Relaxed structures: InTe

A uniaxial stress strained InTe along [11-20]. Positive strain is tensile. The atoms and the rest of the lattice relaxed, so that the only stress is the imposed one.

InTe (P63/mmc), relaxed in r2SCAN+rVV10 (our DFT code):
{"group": "P6_3/mmc", "cell": {"a": 4.308, "c": 17.885}, "sites": [["In", "4f", "1/3", "2/3", 0.1723], ["Te", "4f", "1/3", "2/3", 0.595]]}

InTe (P63/mmc), relaxed in LDA (SIESTA):
{"group": "P6_3/mmc", "cell": {"a": 4.271, "c": 17.326}, "sites": [["In", "4f", "1/3", "2/3", 0.1709], ["Te", "4f", "1/3", "2/3", 0.5903]]}

InTe (P63/mmc), -0.75% uniaxial strain along [11-20], relaxed in PBE+D3(BJ) (our DFT code):
{"group": "Cmcm", "cell": {"a": 4.282, "b": 7.488, "c": 17.609}, "sites": [["In", "8f", 0, 0.3333, 0.1708], ["Te", "8f", 0, 0.3346, 0.5908]]}

InTe (P63/mmc), -0.75% uniaxial strain along [11-20], relaxed in r2SCAN+rVV10 (our DFT code):
{"group": "Cmcm", "cell": {"a": 4.275, "b": 7.477, "c": 17.916}, "sites": [["In", "8f", 0, 0.3331, 0.1725], ["Te", "8f", 0, 0.3347, 0.5949]]}

InTe (P63/mmc), +0.75% uniaxial strain along [11-20], relaxed in PBE+D3(BJ) (our DFT code):
{"group": "Cmcm", "cell": {"a": 4.347, "b": 7.458, "c": 17.55}, "sites": [["In", "8f", 0, 0.3334, 0.6705], ["Te", "8f", 0, 0.332, 0.0909]]}

InTe (P63/mmc), +0.75% uniaxial strain along [11-20], relaxed in r2SCAN+rVV10 (our DFT code):
{"group": "Cmcm", "cell": {"a": 4.34, "b": 7.445, "c": 17.854}, "sites": [["In", "8f", 0, 0.3339, 0.6722], ["Te", "8f", 0, 0.3316, 0.0951]]}

InTe (P63/mmc), +1.5% uniaxial strain along [11-20], relaxed in PBE+D3(BJ) (our DFT code):
{"group": "Cmcm", "cell": {"a": 4.379, "b": 7.443, "c": 17.519}, "sites": [["In", "8f", 0, 0.3334, 0.6704], ["Te", "8f", 0, 0.3307, 0.091]]}

InTe (P63/mmc), +1.5% uniaxial strain along [11-20], relaxed in r2SCAN+rVV10 (our DFT code):
{"group": "Cmcm", "cell": {"a": 4.372, "b": 7.43, "c": 17.821}, "sites": [["In", "8f", 0, 0.3344, 0.672], ["Te", "8f", 0, 0.3299, 0.0951]]}

InTe (P63/mmc), +1.5% uniaxial strain along [11-20], relaxed in LDA (SIESTA):
{"group": "Cmcm", "cell": {"a": 4.336, "b": 7.367, "c": 17.262}, "sites": [["In", "8f", 0, 0.3338, 0.6705], ["Te", "8f", 0, 0.3304, 0.0904]]}

InTe (P63/mmc), +1.5% uniaxial strain along [11-20], other dimensions held, relaxed in PBE+D3(BJ) (our DFT code):
{"group": "Cmcm", "cell": {"a": 4.379, "b": 7.473, "c": 17.58}, "sites": [["In", "8f", 0, 0.3334, 0.6705], ["Te", "8f", 0, 0.3313, 0.0916]]}

InTe (P63/mmc), +1.5% uniaxial strain along [11-20], other dimensions held, relaxed in r2SCAN+rVV10 (our DFT code):
{"group": "Cmcm", "cell": {"a": 4.372, "b": 7.461, "c": 17.884}, "sites": [["In", "8f", 0, 0.3342, 0.6722], ["Te", "8f", 0, 0.3307, 0.0958]]}
